AlGa3SnAs2Se (Cm)

AlGa3SnAs2Se was built from Ga4SnSb2Se (I-42m) by replacing Sb by As, then replacing 25% of the Ga by Al in an ordered pattern.

Method
Our DFT code relaxed the cell in HSE06, with our DFT code's soft PAW datasets, plane waves to 420 eV, Gaussian smearing of 0.02 eV, and energies, forces and stresses corrected to twice the k-points along each axis by r2SCAN's change. That geometry also served for G0W0@HSE06 (VASP). A copy was also relaxed with r2SCAN (our DFT code).

Computing times, on virtual CPUs of a shared AMD EPYC server
Method | k-points | One run
HSE06 (our DFT code) | 3×3×3 | 1.8 min on 1 CPU
r2SCAN (our DFT code) | 6×6×6 | 2.9 min on 1 CPU
G0W0@HSE06 (VASP) | 3×3×3 | not given
evGW0@r2SCAN (VASP) | 3×3×3 | not given
One run is the wall time to compute the 8-atom cell from scratch, at fixed geometry with those k-points, plus any analysis of its bands, orbitals and charges, which differs between methods. Semilocal runs correct the energies, forces and stresses of HSE06 (our DFT code) for a coarse k-mesh, and a single run's time leaves them out.

The G0W0@HSE06 gap is rough, as its basis and k-mesh aren't fully converged. The HSE06 k-mesh is coarse, which can put its gap about 0.05 eV off.

Properties
Method | Band gap (eV) | Formation energy (eV/atom) | Volume per atom (Å³) | Harmonic-mean electron mass (m_e)
HSE06 | 1.09 | −0.377 | 24.97 | n/a
G0W0@HSE06 | 1.37 | n/a | n/a | n/a
r2SCAN | 0.81 | −0.373 | 24.83 | 0.065

The self-consistent evGW0@r2SCAN in the program VASP gives a band gap of 1.28 eV. OptB86b-vdW in the program VASP disagrees on the band gap, giving 0.31 eV. PBEsol in our DFT code disagrees on the band gap, giving 0.36 eV.

Stability
At 0 K, HSE06 finds no imaginary vibration at the zone centre.

Structure
{"space_group": "Cm (No. 8)", "abc_angstrom": [8.238, 8.233, 7.165], "angles": [90, 124.69, 90], "sites": [["Al", "2a", 0.3896, 0, 0.2608], ["Ga", "4b", 0.3647, 0.2515, 0.7371], ["Ga", "2a", 0.8814, 0, 0.2625], ["Se", "2a", 0.5001, 0, 0.001], ["Sn", "2a", 0.005, 0, 0.0036], ["As", "4b", 0.4972, 0.2493, 0.499]]}